Crystal record: Cr2CoP3 (Pm)

The starting structure is Materials Project mp-1226398.

VASP relaxed the atoms and the lattice in PBE, with PBE PAW potentials (P, Cr_pv, Co), a 520 eV cutoff, Gaussian smearing of 0.1 eV and 5×9×2 k-points along the computed cell's own vectors. The spins are collinear and spin–orbit coupling is left out, so no moment has an orbital part. An atom's moment is the part within a sphere round it, so the atoms' moments needn't add up to the cell's. In a test, such moments on V to Ni lay typically 0.2 to 0.4 μB from measured ordered moments. In a test, a search of spin orders like the one below ended with antiparallel spins for three in four known antiferromagnets, and with parallel ones for seven in eight ferromagnets.

Computing times, on virtual CPUs of a shared server
Method | k-points | Work | Runs | Total CPU time
PBE (VASP) | 5×9×2 | 1 cell of 24 atoms, relaxed | 6 | 9.9 h
A total includes any relaxation, mostly from another method's geometry, and further runs for band edges, spin states, other properties or references, whose cells and meshes can differ.

The PBE formation energy is against the pure elements, each relaxed by the same method, and has no fitted corrections. In a test on known compounds, such values lay typically 0.05 eV per atom from measured enthalpies, and over 0.18 in one case of ten. It doesn't show whether the crystal is stable against other compounds.

The crystal is monoclinic (Pm). Its 24-atom cell in JSON:
{"lattice_angstrom": [[5.2623, 0.0, -0.0086], [0.0, 3.1044, 0.0], [-0.0318, 0.0, 17.6741]], "species": ["P", "P", "P", "P", "P", "P", "P", "P", "P", "P", "P", "P", "Cr", "Cr", "Cr", "Cr", "Cr", "Cr", "Cr", "Cr", "Co", "Co", "Co", "Co"], "fractional": [[0.6897, 0.0, 0.9766], [0.6886, 0.0, 0.6477], [0.6888, 0.0, 0.3116], [0.1907, 0.0, 0.8535], [0.1821, 0.0, 0.5217], [0.185, 0.0, 0.1861], [0.3097, 0.5, 0.6935], [0.3171, 0.5, 0.3581], [0.3207, 0.5, 0.0227], [0.8122, 0.5, 0.8087], [0.806, 0.5, 0.4774], [0.8092, 0.5, 0.1419], [0.0082, 0.0, 0.3972], [0.0102, 0.0, 0.0617], [0.4977, 0.5, 0.8986], [0.4917, 0.5, 0.5696], [0.4939, 0.5, 0.2337], [0.9986, 0.5, 0.9327], [0.9936, 0.5, 0.6032], [0.9958, 0.5, 0.2678], [0.5005, 0.0, 0.7673], [0.5039, 0.0, 0.435], [0.5062, 0.0, 0.0993], [0.0001, 0.0, 0.7346]]}

Spin moments in μB, in the same order of atoms:
PBE: −0.02 −0.05 0.03 −0.03 −0.05 0.04 −0.03 0.00 0.00 −0.02 −0.04 0.03 0.49 −0.41 0.64 1.36 −1.14 0.61 1.07 −0.73 −0.02 0.27 −0.22 0.02

Property | Method and value
Net spin moment of the 24-atom cell | PBE gives 1.87 μB
Formation energy | PBE gives −0.558 eV/atom
Volume | PBE gives 12.03 Å³ per atom

In PBE the state given has antiparallel spins that don't cancel, and no gap or one of under 0.1 eV. Its spins started with sizes of 3 μB on some of the Cr. The crystal was first relaxed from a start with parallel spins, and two other patterns of signs were then tried at that geometry. The lower lay 1 meV per atom of Cr below the first state, so it was relaxed in its turn and is the one given. The first had parallel spins, with a net moment of 6.09 μB for this cell. So small a difference leaves the true order open. The relaxation kept the symmetry of the atoms and their starting spins. Any distortions of under 0.02 Å were then averaged out.